Crystal record: Sn2VS2Se4 (P3m1)

Sn2VS2Se4 was modelled from Mo2VS2Se4 (P3m1) by replacing Mo by Sn.

VASP relaxed the cell in r2SCAN+D3(BJ), with PBE PAW potentials (S, V_sv, Se, Sn_d), a 500 eV cutoff, Gaussian smearing of 0.1 eV. A copy was also relaxed with rev-vdW-DF2 (VASP).

Computing times, on virtual CPUs of a shared Intel Xeon server
Method | k-points | One run
r2SCAN+D3(BJ) (VASP) | 11×11×2 | not given
r2SCAN+D3(BJ) (GPAW) | 11×11×2 | 6.1 min on 8 CPUs
rev-vdW-DF2 (VASP) | 11×11×2 | not given
TM (VASP) | 11×11×2 | not given
HSEsol (VASP) | 6×6×1 | not given
PBEsol+DMFT (w2dynamics) | 10×10×2 | not given
One run is the wall time to compute the 9-atom cell from scratch, at fixed geometry with those k-points, plus any analysis of its bands, orbitals and charges, which differs between methods. DMFT's k-points and times are for primitive cells, which can have fewer atoms, and one run covers its bands and all the iterations of its loop.

The cell's proportions changed by 28% as it relaxed. r2SCAN+D3(BJ) tends to overstate a metal's moments. The formation energy's elemental references include the S8 molecule. The density of states is a broadened average over interpolated bands, and can be 20% or more from the value at the Fermi level itself. The spins were started parallel, and another order may lie lower.

Formation energy (eV/atom): r2SCAN+D3(BJ) gives −0.354, rev-vdW-DF2 gives −0.290
Spin moment per atom (μB): r2SCAN+D3(BJ) gives 0.25, rev-vdW-DF2 gives 0.20
Volume per atom (Å³): r2SCAN+D3(BJ) gives 23.01, rev-vdW-DF2 gives 22.85
Density of states at E_F (states/eV per atom): r2SCAN+D3(BJ) gives 0.37, rev-vdW-DF2 gives 0.45

It has no band gap in r2SCAN+D3(BJ), and the states at the Fermi level are mainly V d and Se p. The hybrid HSE06+D3(BJ) in the program VASP has no result, as it failed a test of convergence. Dynamical mean-field theory (PBEsol+DMFT in w2dynamics; U = 4.9 eV and J = 0.64 eV on V d; a static U of 3 eV on S p and 3 eV on Se p) describes the paramagnet at 600 K. Such results depend on U and J, and some true Mott insulators stay metals. The paramagnet is a bad metal, in which d electrons of V scatter too strongly to form quasiparticles, so it has no mass enhancement. It has unscreened d moments of up to 1.9 μB.

The crystal is trigonal (P3m1). Its primitive cell in extended XYZ format, in Å:
9
Lattice="3.7182 0 0 -1.8591 3.22 0 0 0 17.3001" pbc="T T T"
S 0 2.147 1.566
S 0 2.147 16.327
V 0 0 0.274
Se 0 0 10.021
Se 0 0 13.464
Se 0 2.147 3.943
Se 0 2.147 7.484
Sn 0 0 5.82
Sn 0 2.147 11.768